Crystal record: Cu2NiPbS4 (I-4)

The starting structure is that of Cu2NiSnS4 (I-4), with Sn replaced by Pb.

PBEsol: plane-wave DFT (VASP), gave the structure
SevenNet-0: machine-learned potential, relaxed for itself
revTPSS: meta-GGA DFT (VASP), relaxed for itself

Computing times, on virtual CPUs of a shared server
Method | k-points | One run
PBEsol (VASP) | 9×9×9 | 3.9 min on 2 CPUs
revTPSS (VASP) | 9×9×9 | 4.7 min on 16 CPUs
SevenNet-0 | n/a | under 1 s on 1 CPU
One run is the wall time to compute the 8-atom cell from scratch, at fixed geometry with those k-points, plus any analysis of its bands, orbitals and charges, which differs between methods.

The density of states is a broadened average over interpolated bands, and can be 20% or more from the value at the Fermi level itself. The properties listed below are for a state with no moment on Ni. The formation energy's elemental references include the S8 molecule.

Formation energy (eV/atom): PBEsol gives −0.278, SevenNet-0 gives −0.247
Volume per atom (Å³): PBEsol gives 19.10, SevenNet-0 gives 20.10, revTPSS gives 19.65
Bulk modulus (GPa): SevenNet-0 gives 61
Density of states at E_F (states/eV per atom): PBEsol gives 0.68, revTPSS gives 0.64
Shear modulus (GPa): SevenNet-0 gives 10

It has no band gap in PBEsol, and the states at the Fermi level are mainly Ni d, S p and Cu d.

At 0 K, local-orbital PBEsol in the program SIESTA finds no imaginary vibration at the zone centre.

The crystal is tetragonal (I-4). Its primitive cell in JSON:
{"lattice_angstrom": [[5.2099, 0.0, 3.8297], [5.2099, 0.0, -3.8297], [-5.2099, 3.8297, 0.0]], "species": ["S", "S", "S", "S", "Ni", "Cu", "Cu", "Pb"], "fractional": [[0.8143, 0.8808, 0.4857], [0.6714, 0.1857, 0.0665], [0.3951, 0.3286, 0.5143], [0.1192, 0.6049, 0.9335], [0.5, 0.5, 0.0], [0.0, 0.0, 0.0], [0.75, 0.25, 0.5], [0.25, 0.75, 0.5]]}